Relaxed structures: Sc3Al2N5

The amount of C in Sc3Al2N5 was varied, by putting it in place of one N atom (next to 4 Al and 2 Sc) in cells of 20 and 10 atoms. In each cell the atoms and the lattice relaxed.

C substituting for N (next to 4 Al and 2 Sc) in Sc3Al2N5 (Immm), 10% C, spin-polarized, relaxed in PBEsol (VASP):
20
Lattice="-3.057 0 -4.4059 -3.0558 0 4.405 1.5279 7.5967 -2.2025" pbc="T T T"
N -1.529 4.436 -4.406
N -1.529 7.588 -4.406
Sc -4.574 1.607 -2.204
Sc -1.539 1.607 -2.202
N -3.057 3.174 -2.203
Al -4.546 4.543 -2.202
Al -1.568 4.543 -2.204
N -3.057 5.969 -2.203
N 0 5.999 -2.203
Sc -3.057 0.006 0.004
N -4.585 1.603 -0.001
N -1.528 1.604 0
Al -3.056 3.057 0.034
Al 0 3.057 -0.035
N -1.528 4.436 0
Sc -3.055 5.985 0.01
Sc -0.001 5.985 -0.011
N -1.528 7.586 0
C -3.056 3.175 2.202
Sc -3.055 0.006 4.401

C substituting for N (next to 4 Al and 2 Sc) in Sc3Al2N5 (Immm), 20% C, relaxed in PBEsol (VASP):
10
Lattice="-3.0456 0 0 0 0 -4.4258 1.5228 -7.6775 2.2129" pbc="T T T"
Sc -1.523 -7.66 -2.213
N 0 -6.084 -2.213
Al -1.523 -4.597 -2.213
N 0 -3.176 -2.213
Sc -1.523 -1.632 -2.213
N 0 -0.021 -2.213
Sc 0 -6.095 0
C -1.523 -4.485 0
Al 0 -3.018 0
N -1.523 -1.618 0
